Relaxed structures: HfNb2CN2

Films of HfNb2CN2 with (001) faces were cut to different thicknesses. Each has the bulk's composition, and bare surfaces. Indices refer to the conventional cell of the ordered crystal (Immm). The in-plane lattice was held at the bulk's, and all atoms relaxed.

The (001) surface of HfNb2CN2 (Immm), 4.7 Å film, relaxed in PBEsol (Quantum ESPRESSO):
6
Lattice="4.4648 0 0 0 3.1452 0 0 0 16.1253" pbc="T T F"
N 0 0 6.523
Nb 2.232 0 6.652
Hf 0 1.573 8.063
C 2.232 1.573 8.063
Nb 2.232 0 9.474
N 0 0 9.602

The (001) surface of HfNb2CN2 (Immm), 9.4 Å film, relaxed in PBEsol (Quantum ESPRESSO):
12
Lattice="4.4648 0 0 0 3.1452 0 0 0 20.8269" pbc="T T F"
N 0 0 6.538
Nb 2.232 0 6.68
Hf 0 1.573 7.985
C 2.232 1.573 8.018
Nb 2.232 0 9.571
N 0 0 9.666
N 2.232 1.573 11.161
Nb 0 1.573 11.256
C 0 0 12.809
Hf 2.232 0 12.842
Nb 0 1.573 14.147
N 2.232 1.573 14.289

The (001) surface of HfNb2CN2 (Immm), 14.1 Å film, relaxed in PBEsol (Quantum ESPRESSO):
18
Lattice="4.4648 0 0 0 3.1452 0 0 0 25.5285" pbc="T T F"
N 0 0 6.533
Nb 2.232 0 6.675
Hf 0 1.573 7.988
C 2.232 1.573 8.014
N 0 0 9.649
Nb 2.232 0 9.57
N 2.232 1.573 11.17
Nb 0 1.573 11.295
C 0 0 12.764
Hf 2.232 0 12.764
Nb 0 1.573 14.233
N 2.232 1.573 14.358
N 0 0 15.88
Nb 2.232 0 15.958
Hf 0 1.573 17.54
C 2.232 1.573 17.515
Nb 2.232 0 18.853
N 0 0 18.995

The (001) surface of HfNb2CN2 (Immm), 18.8 Å film, relaxed in PBEsol (Quantum ESPRESSO):
24
Lattice="4.4648 0 0 0 3.1452 0 0 0 30.23" pbc="T T F"
N 0 0 6.533
Nb 2.232 0 6.673
Hf 0 1.573 7.985
C 2.232 1.573 8.012
N 0 0 9.645
Nb 2.232 0 9.574
N 2.232 1.573 11.169
Nb 0 1.573 11.284
C 0 0 12.763
Hf 2.232 0 12.766
Nb 0 1.573 14.237
N 2.232 1.573 14.33
N 0 0 15.9
Nb 2.232 0 15.993
Hf 0 1.573 17.464
C 2.232 1.573 17.467
Nb 2.232 0 18.946
N 0 0 19.061
N 2.232 1.573 20.585
Nb 0 1.573 20.656
C 0 0 22.218
Hf 2.232 0 22.245
Nb 0 1.573 23.557
N 2.232 1.573 23.697
